Relaxed structures: MgSiO3

The amount of Pb in MgSiO3 was varied, by putting it in place of one Si atom in cells of 40 and 20 atoms. In each cell the atoms and the lattice relaxed.

MgSiO3 (Pnma), relaxed in vdW-DF-cx (VASP):
{"group": "Pnma", "cell": {"a": 4.954, "b": 6.93, "c": 4.797}, "sites": [["Mg", "4c", 0.0572, 0.25, 0.4851], ["O", "4c", 0.0348, 0.75, 0.1042], ["O", "8d", 0.2008, 0.5538, 0.6955], ["Si", "4a", 0, 0, 0]]}

MgSiO3 (Pnma), relaxed in SCAN+rVV10 (VASP):
{"group": "Pnma", "cell": {"a": 4.92, "b": 6.879, "c": 4.757}, "sites": [["Mg", "4c", 0.0584, 0.25, 0.4845], ["O", "4c", 0.035, 0.75, 0.1047], ["O", "8d", 0.2009, 0.554, 0.6957], ["Si", "4a", 0, 0, 0]]}

Pb substituting for Si in MgSiO3 (Pnma), 12.5% Pb, relaxed in HSE06 (our DFT code):
40
Lattice="-5.0324 0.0601 -4.8479 5.0174 -0.0673 -4.8325 0.0891 -7.0553 -0.0051" pbc="T T T"
O 0.291 -1.968 -9.054
O -1.043 -3.928 -8.225
O -1.036 -6.498 -8.044
Mg 0.353 -5.213 -7.236
Mg -0.27 -1.825 -7.102
O -2.732 -5.261 -6.736
O 2.407 -5.267 -6.73
O 0.911 -0.324 -6.39
O 1.048 -3.193 -6.288
O -1.441 -3.173 -5.809
O 3.588 -3.104 -5.819
O 3.27 -0.461 -5.825
O -1.509 -0.369 -5.741
O -0.131 -5.274 -5.288
Mg 2.213 -1.871 -4.886
Mg -2.713 -1.81 -4.93
Mg 2.787 -5.253 -4.756
Mg -2.139 -5.191 -4.799
Si 0.037 -3.531 -4.843
Si -0.008 -0.004 -4.84
O 0.205 -1.789 -4.397
O 1.583 -6.694 -3.944
O -3.196 -6.601 -3.86
O -3.514 -3.959 -3.867
O 1.515 -3.889 -3.877
O -0.974 -3.869 -3.397
O -0.837 -6.739 -3.296
O -2.333 -1.795 -2.955
O 2.806 -1.801 -2.949
Mg 0.344 -5.237 -2.583
Mg -0.279 -1.85 -2.45
Si 2.553 -3.561 -2.419
Si -2.472 -3.498 -2.427
Si -2.516 0.03 -2.424
Si 2.509 -0.034 -2.416
O 1.11 -0.564 -1.641
O 1.117 -3.135 -1.46
O -0.216 -5.095 -0.631
Si 0.045 -3.528 -0.003
Pb 0 0 0

Pb substituting for Si in MgSiO3 (Pnma), 12.5% Pb, relaxed in PBEsol (our DFT code):
40
Lattice="-5.0562 0.064 -4.8678 5.044 -0.0679 -4.8553 0.0924 -7.0855 -0.0028" pbc="T T T"
O 0.313 -1.977 -9.083
O -1.041 -3.937 -8.252
O -1.045 -6.499 -8.078
Mg 0.357 -5.231 -7.264
Mg -0.268 -1.831 -7.132
O -2.749 -5.287 -6.759
O 2.417 -5.285 -6.76
O 0.911 -0.314 -6.434
O 1.055 -3.201 -6.318
O -1.452 -3.183 -5.826
O 3.615 -3.106 -5.841
O 3.263 -0.452 -5.833
O -1.506 -0.372 -5.769
O -0.134 -5.294 -5.31
Si 0.04 -3.545 -4.863
Mg 2.228 -1.889 -4.903
Mg -2.727 -1.798 -4.95
Si -0.006 -0.002 -4.862
Mg 2.807 -5.291 -4.776
Mg -2.148 -5.2 -4.823
O 0.214 -1.795 -4.416
O 1.586 -6.717 -3.957
O -3.183 -6.637 -3.893
O -3.535 -3.984 -3.885
O 1.532 -3.906 -3.9
O -0.974 -3.888 -3.408
O -0.831 -6.775 -3.291
O -2.337 -1.804 -2.966
O 2.829 -1.803 -2.967
Mg 0.349 -5.259 -2.593
Mg -0.277 -1.859 -2.462
Si 2.568 -3.577 -2.429
Si -2.482 -3.511 -2.435
Si -2.528 0.032 -2.434
Si 2.522 -0.034 -2.428
O 1.125 -0.59 -1.648
O 1.121 -3.153 -1.474
O -0.233 -5.112 -0.643
Si 0.046 -3.543 -0.001
Pb 0 0 0

Pb substituting for Si in MgSiO3 (Pnma), 12.5% Pb, relaxed in r2SCAN (our DFT code):
40
Lattice="-5.0453 0.0634 -4.8529 5.0323 -0.0691 -4.8395 0.0928 -7.0714 -0.0041" pbc="T T T"
O 0.303 -1.976 -9.059
O -1.041 -3.933 -8.229
O -1.041 -6.497 -8.052
Mg 0.36 -5.223 -7.244
Mg -0.272 -1.83 -7.11
O -2.74 -5.275 -6.737
O 2.413 -5.276 -6.736
O 0.911 -0.322 -6.408
O 1.052 -3.196 -6.298
O -1.447 -3.177 -5.811
O 3.604 -3.105 -5.823
O 3.266 -0.459 -5.826
O -1.506 -0.373 -5.748
O -0.132 -5.284 -5.297
Mg 2.219 -1.882 -4.892
Mg -2.724 -1.804 -4.937
Mg 2.804 -5.273 -4.759
Mg -2.139 -5.195 -4.804
Si 0.04 -3.539 -4.848
Si -0.007 -0.003 -4.846
O 0.212 -1.793 -4.4
O 1.586 -6.705 -3.949
O -3.186 -6.618 -3.871
O -3.524 -3.972 -3.873
O 1.526 -3.901 -3.885
O -0.972 -3.881 -3.399
O -0.831 -6.755 -3.289
O -2.333 -1.801 -2.961
O 2.82 -1.802 -2.96
Mg 0.351 -5.247 -2.587
Mg -0.28 -1.854 -2.453
Si 2.563 -3.57 -2.422
Si -2.476 -3.504 -2.429
Si -2.523 0.032 -2.426
Si 2.516 -0.035 -2.42
O 1.121 -0.58 -1.645
O 1.121 -3.144 -1.468
O -0.223 -5.102 -0.638
Si 0.046 -3.536 -0.002
Pb 0 0 0

Pb substituting for Si in MgSiO3 (Pnma), 12.5% Pb, relaxed in SCAN+rVV10 (VASP):
40
Lattice="-5.0304 0.0659 -4.8329 5.0188 -0.0715 -4.8211 0.0962 -7.0532 -0.004" pbc="T T T"
O 0.313 -1.971 -9.014
O -1.032 -3.924 -8.192
O -1.034 -6.466 -8.018
Mg 0.364 -5.208 -7.216
Mg -0.271 -1.826 -7.08
O -2.735 -5.261 -6.703
O 2.403 -5.263 -6.704
O 0.905 -0.321 -6.392
O 1.05 -3.183 -6.276
O -1.444 -3.164 -5.783
O 3.597 -3.093 -5.798
O 3.246 -0.461 -5.792
O -1.5 -0.378 -5.726
O -0.134 -5.27 -5.28
Mg 2.214 -1.887 -4.873
Mg -2.721 -1.791 -4.92
Mg -2.129 -5.172 -4.785
Si 0.042 -3.529 -4.829
Si -0.006 -0.003 -4.827
Mg 2.805 -5.268 -4.738
O 0.219 -1.788 -4.378
O 1.585 -6.681 -3.932
O -3.162 -6.598 -3.866
O -3.512 -3.966 -3.86
O 1.529 -3.895 -3.875
O -0.966 -3.876 -3.382
O -0.82 -6.738 -3.266
O -2.318 -1.796 -2.954
O 2.82 -1.797 -2.955
Mg 0.356 -5.233 -2.578
Si 2.558 -3.562 -2.413
Si -2.467 -3.494 -2.418
Mg -0.279 -1.85 -2.442
Si -2.515 0.033 -2.416
Si 2.509 -0.036 -2.411
O 1.119 -0.593 -1.64
O 1.116 -3.135 -1.466
O -0.228 -5.088 -0.644
Si 0.048 -3.527 -0.002
Pb 0 0 0

Pb substituting for Si in MgSiO3 (Pnma), 25% Pb, relaxed in HSE06 (our DFT code):
20
Lattice="0.0045 0.0587 4.867 5.039 -0.165 0.0041 -0.227 7.5161 0.0854" pbc="T T T"
Si 4.912 3.624 0.065
Mg 2.682 1.989 0.161
O 0.123 5.431 0.615
O 1.737 0.456 1.011
O 1.348 3.335 1.052
O 3.847 3.288 1.543
O 3.985 0.427 1.773
O 2.629 5.555 1.912
Mg 0.17 2.088 2.436
Si 2.315 7.2 2.446
Mg 4.634 5.26 2.536
Si 2.377 3.665 2.554
O 2.122 2.099 3.115
O 0.777 6.95 3.175
O 0.949 4.25 3.482
O 3.471 4.187 3.932
O 3.026 6.949 4.001
O 4.662 2.038 4.397
Pb 5.038 -0.101 4.862
Mg 2.1 5.383 4.857

Pb substituting for Si in MgSiO3 (Pnma), 25% Pb, relaxed in PBEsol (our DFT code):
20
Lattice="0.0038 0.0484 4.8884 5.0596 -0.1395 0.0034 -0.1877 7.5376 0.0689" pbc="T T T"
Si -0.08 3.782 0.038
Mg 2.74 1.949 0.169
O 0.179 5.431 0.604
O 1.419 3.35 1.042
O 1.65 0.548 1.075
O 3.919 3.319 1.55
O 3.933 0.498 1.756
O 2.686 5.633 1.907
Mg 0.241 2.007 2.409
Mg 4.686 5.249 2.511
Si 2.323 7.268 2.453
Si 2.428 3.655 2.562
O 2.177 2.085 3.135
O 0.745 6.973 3.138
O 1.011 4.261 3.484
O 3.534 4.226 3.932
O 2.967 7.051 4.047
O 4.718 2.058 4.386
Mg 2.157 5.38 4.882
Pb 4.836 7.419 4.951

Pb substituting for Si in MgSiO3 (Pnma), 25% Pb, relaxed in r2SCAN (our DFT code):
20
Lattice="-0.0084 0.048 4.8214 5.0144 -0.1335 -0.0093 -0.1718 7.7376 0.0659" pbc="T T T"
Mg 2.751 1.971 0.227
O 0.191 5.537 0.564
O 1.574 0.617 1.091
O 1.424 3.429 1.055
O 3.876 3.427 1.541
O 3.861 0.609 1.699
O 2.73 5.951 1.783
Mg 0.223 2.065 2.371
Mg 4.636 5.36 2.443
Si 2.314 7.468 2.379
Si 2.41 3.639 2.569
O 2.146 2.12 3.145
O 0.737 7.098 3.084
O 1.023 4.35 3.416
O 3.489 4.335 3.847
O 2.934 7.267 3.979
O 4.68 2.154 4.33
Mg 2.141 5.54 4.769
Si -0.064 3.918 4.851
Pb 4.788 7.594 4.875

Pb substituting for Si in MgSiO3 (Pnma), 25% Pb, relaxed in vdW-DF-cx (VASP):
20
Lattice="0.0047 0.0452 4.8983 5.0727 -0.1343 0.0044 -0.182 7.5368 0.0647" pbc="T T T"
Si -0.071 3.777 0.033
Mg 2.758 1.936 0.169
O 0.192 5.429 0.606
O 1.439 3.348 1.036
O 1.636 0.566 1.086
O 3.944 3.319 1.556
O 3.931 0.515 1.755
O 2.703 5.643 1.908
Mg 0.255 1.988 2.407
Mg 4.702 5.247 2.512
Si 2.326 7.282 2.458
Si 2.444 3.652 2.565
O 2.19 2.074 3.144
O 0.734 6.976 3.132
O 1.023 4.261 3.485
O 3.552 4.231 3.941
O 2.959 7.063 4.063
O 4.736 2.056 4.385
Mg 2.17 5.374 4.895
Pb 4.848 7.413 4.958

Pb substituting for Si in MgSiO3 (Pnma), 25% Pb, relaxed in SCAN+rVV10 (VASP):
20
Lattice="0 0.0489 4.8417 5.0239 -0.1404 -0.0005 -0.1884 7.5552 0.0695" pbc="T T T"
Mg 2.736 1.936 0.192
O 0.186 5.434 0.593
O 1.424 3.356 1.037
O 1.608 0.577 1.079
O 3.896 3.331 1.542
O 3.883 0.538 1.729
O 2.686 5.694 1.861
Mg 0.242 2.002 2.381
Si 2.296 7.282 2.419
Mg 4.648 5.24 2.474
Si 2.413 3.631 2.551
O 2.155 2.086 3.132
O 0.717 6.969 3.097
O 1.012 4.27 3.442
O 3.508 4.242 3.886
O 2.92 7.073 4.014
O 4.684 2.072 4.339
Mg 2.139 5.386 4.828
Si -0.071 3.836 4.875
Pb 4.787 7.425 4.9
